Relaxed structures: Sn2SSeTe2

In Sn2SSeTe2, every Sn atom was replaced by Ti, Zr or Hf. Each began in the structure of Sn2SSeTe2, and the atoms and the lattice relaxed within its symmetry.

Sn2SSeTe2 (C2), relaxed in PBEsol (our DFT code):
{"group": "C2", "cell": {"a": 12.979, "b": 6.324, "c": 4.655, "beta": 109.37}, "sites": [["S", "2a", 0, 0.9265, 0], ["Se", "2b", 0, 0.4242, 0.5], ["Sn", "4c", 0.13, 0.1504, 0.3969], ["Te", "4c", 0.1993, 0.7993, 0.7982]]}

Sn2SSeTe2 (C2), relaxed in vdW-DF3-opt1 (Quantum ESPRESSO):
{"group": "C2", "cell": {"a": 13.106, "b": 6.317, "c": 4.633, "beta": 109.26}, "sites": [["S", "2a", 0, 0.9249, 0], ["Se", "2b", 0, 0.4282, 0.5], ["Sn", "4c", 0.1298, 0.1517, 0.3979], ["Te", "4c", 0.1994, 0.7967, 0.8006]]}

Hf2SSeTe2 (Imm2), relaxed in vdW-DF3-opt1 (Quantum ESPRESSO):
{"group": "Imm2", "cell": {"a": 3.68, "b": 12.036, "c": 7.466}, "sites": [["Hf", "4d", 0, 0.3703, 0.6466], ["S", "2a", 0, 0, 0.0101], ["Se", "2b", 0, 0.5, 0.913], ["Te", "4d", 0, 0.2921, 0.2668]]}

Hf2SSeTe2 (Imm2), relaxed in AM05 (VASP):
{"group": "Imm2", "cell": {"a": 3.646, "b": 12.12, "c": 7.514}, "sites": [["Hf", "4d", 0, 0.372, 0.6449], ["S", "2a", 0, 0, 0.0096], ["Se", "2b", 0, 0.5, 0.9083], ["Te", "4d", 0, 0.2876, 0.2712]]}

Ti2SSeTe2 (C2), held on the lattice of Sn2SSeTe2, relaxed in PBEsol (our DFT code):
{"group": "C2", "cell": {"a": 12.977, "b": 6.323, "c": 4.661, "beta": 109.36}, "sites": [["S", "2a", 0, 0.9689, 0], ["Se", "2b", 0, 0.3923, 0.5], ["Te", "4c", 0.2445, 0.3255, 0.2067], ["Ti", "4c", 0.1179, 0.1189, 0.4331]]}
